Relaxed structures: ZrTaC2

In ZrTaC2, one Zr atom in 9 (site 2 of 2) was replaced by V or Hf. All runs used one cell of 36 atoms, in which the atoms and the lattice relaxed.

ZrTaC2 (P-3m1), relaxed in PBEsol (GPAW):
{"group": "P-3m1", "cell": {"a": 3.217, "c": 15.762}, "sites": [["C", "2c", 0, 0, 0.2613], ["C", "2d", "1/3", "2/3", 0.087], ["C", "2d", "1/3", "2/3", 0.5801], ["Ta", "1b", 0, 0, 0.5], ["Ta", "2d", "1/3", "2/3", 0.3401], ["Zr", "1a", 0, 0, 0], ["Zr", "2d", "1/3", "2/3", 0.8278]]}

V substituting for Zr (site 2 of 2) in ZrTaC2 (P-3m1), 1 in 9, relaxed in PBEsol (GPAW):
{"group": "P-31m", "cell": {"a": 5.539, "c": 15.672}, "sites": [["C", "2e", 0, 0, 0.2584], ["C", "4h", "1/3", "2/3", 0.2592], ["C", "6k", 0, 0.3229, 0.9174], ["C", "6k", 0, 0.3333, 0.4192], ["Ta", "1b", 0, 0, 0.5], ["Ta", "2d", "1/3", "2/3", 0.5], ["Ta", "6k", 0, 0.3333, 0.6615], ["V", "1a", 0, 0, 0], ["Zr", "2c", "1/3", "2/3", 0], ["Zr", "6k", 0, 0.334, 0.1694]]}

Hf substituting for Zr (site 2 of 2) in ZrTaC2 (P-3m1), 1 in 9, relaxed in PBEsol (GPAW):
{"group": "P-31m", "cell": {"a": 5.569, "c": 15.752}, "sites": [["C", "2e", 0, 0, 0.2611], ["C", "4h", "1/3", "2/3", 0.2611], ["C", "6k", 0, 0.3322, 0.9135], ["C", "6k", 0, 0.3334, 0.4198], ["Hf", "1a", 0, 0, 0], ["Ta", "1b", 0, 0, 0.5], ["Ta", "2d", "1/3", "2/3", 0.5], ["Ta", "6k", 0, 0.3333, 0.6601], ["Zr", "2c", "1/3", "2/3", 0], ["Zr", "6k", 0, 0.3335, 0.1719]]}
